Monoclinic In3Al2AsP4 from first principles

This crystal was built from In3Al2As5 (Imm2; itself made from InAs by substitution) by replacing 80% of the As by P in an ordered pattern.

Method
We optimised the atoms and lattice with plane-wave PBE in VASP, keeping the symmetry. For comparison we relaxed it with the machine-learned potential SevenNet-0.

Computing times, on virtual CPUs of a shared server
Method | k-points | One run
PBE (VASP) | 6×6×6 | 3.5 min on 2 CPUs
SevenNet-0 | n/a | under 1 s on 1 CPU
One run is the wall time to compute the 10-atom cell from scratch, at fixed geometry with those k-points, plus any analysis of its bands, orbitals and charges, which differs between methods.

The formation energy's elemental references include orthorhombic P.

Structure
data_In3Al2AsP4
_symmetry_space_group_name_H-M 'Cm'
_symmetry_Int_Tables_number 8
_cell_length_a 21.359
_cell_length_b 4.113
_cell_length_c 5.813
_cell_angle_alpha 90
_cell_angle_beta 105.68
_cell_angle_gamma 90
loop_
_atom_site_label
_atom_site_fract_x
_atom_site_fract_y
_atom_site_fract_z
Al1 0.7004 0 0.4497
Al2 0.2968 0 0.0639
P1 0.0015 0 0.9853
P2 0.6053 0 0.5872
P3 0.2053 0 0.2291
As1 0.7931 0 0.8169
P4 0.3946 0 0.3791
In1 0.1067 0 0.8521
In2 0.8965 0 0.6436
In3 0.4997 0 0.2431

Properties
Property | PBE | SevenNet-0
Band gap (eV) | 1.07 | n/a
Formation energy (eV/atom) | −0.362 | −0.366
Volume per atom (Å³) | 24.58 | 24.49
Bulk modulus (GPa) | n/a | 64
Harmonic-mean electron mass (m_e) | 0.090 | n/a
Harmonic-mean hole mass (m_e) | 0.43 | n/a

In PBE the gap is nearly direct; the valence edge is mainly P p; the conduction edge is mainly P s and In s.

Stability
At 0 K, SevenNet-0 finds no imaginary vibration in a supercell of 80 atoms. Its PBE energy of mixing from In3Al2As5 and In3Al2P5 in the Imm2 structure is +5 meV/atom.